Computed properties of Sc4IrCuAuIn (P2/m)

This crystal was modelled from Sc4IrCu2In (R-3m) by replacing 50% of the Cu by Au in an ordered pattern.

Our DFT code relaxed the cell in r2SCAN, with our DFT code's soft PAW datasets, plane waves to 500 eV, Gaussian smearing of 0.1 eV. That geometry also served for the hybrid HISS+SOC (our DFT code). A copy was also relaxed with the hybrid HSE06 (our DFT code) and PBEsol (our DFT code).

Computing times, on virtual CPUs of a shared AMD EPYC server
Method | k-points | One run
r2SCAN (our DFT code) | 6×4×4 | 94 s on 2 CPUs
r2SCAN (VASP) | 6×4×4 | not given
PBEsol (our DFT code) | 6×4×4 | 1.9 min on 1 CPU
r2SCAN+SOC (our DFT code) | 6×4×4 | 1.8 min on 6 CPUs
HISS+SOC (our DFT code) | 6×4×4 | 7.1 min on 16 CPUs
HSE06 (our DFT code) | 6×4×4 | 81 s on 8 CPUs
One run is the wall time to compute the 16-atom cell from scratch, at fixed geometry with those k-points, plus any analysis of its bands, orbitals and charges, which differs between methods.

HSE06 tends to make a metal's bands too wide and its moments too large, so a GGA is often nearer to measurement. HISS+SOC tends to make a metal's bands too wide and its moments too large, so a GGA is often nearer to measurement. HISS is a doubly range-separated hybrid on PBE, with exact exchange only at middle range. The density of states is a broadened average over interpolated bands, and can be 20% or more from the value at the Fermi level itself.

Property | r2SCAN | HSE06 | PBEsol | HISS+SOC
Formation energy (eV/atom) | −0.721 | −0.732 | −0.658 | n/a
Volume per atom (Å³) | 18.83 | 18.98 | 18.34 | n/a
Density of states within 0.4 eV of E_F (states/eV per atom) | 0.58 | 0.45 | 0.64 | 0.41

It has no band gap in r2SCAN. It has none in HISS+SOC or HSE06 either.

At 0 K, PBEsol finds no imaginary vibration at the zone centre, though the machine-learned potential SevenNet-l3i5 finds it unstable, with imaginary vibration at the zone centre (down to 50i cm⁻¹).

The crystal is monoclinic (P2/m). Its primitive cell in fractional coordinates:
a, b, c = 4.736, 8.213, 8.219 Å; α, β, γ = 109.56°, 90°, 90°
Sc 0 0.1197 0.3428
Sc 0.5 0.6102 0.3472
Sc 0.5 0.3898 0.6528
Sc 0 0.8803 0.6572
Sc 0.5 0.8686 0.1014
Sc 0 0.3665 0.1039
Sc 0 0.6335 0.8961
Sc 0.5 0.1314 0.8986
Au 0 0.2379 0.7185
Au 0 0.7621 0.2815
Cu 0.5 0.7454 0.7315
Cu 0.5 0.2546 0.2685
In 0.5 0 0.5
In 0 0.5 0.5
Ir 0 0 0
Ir 0.5 0.5 0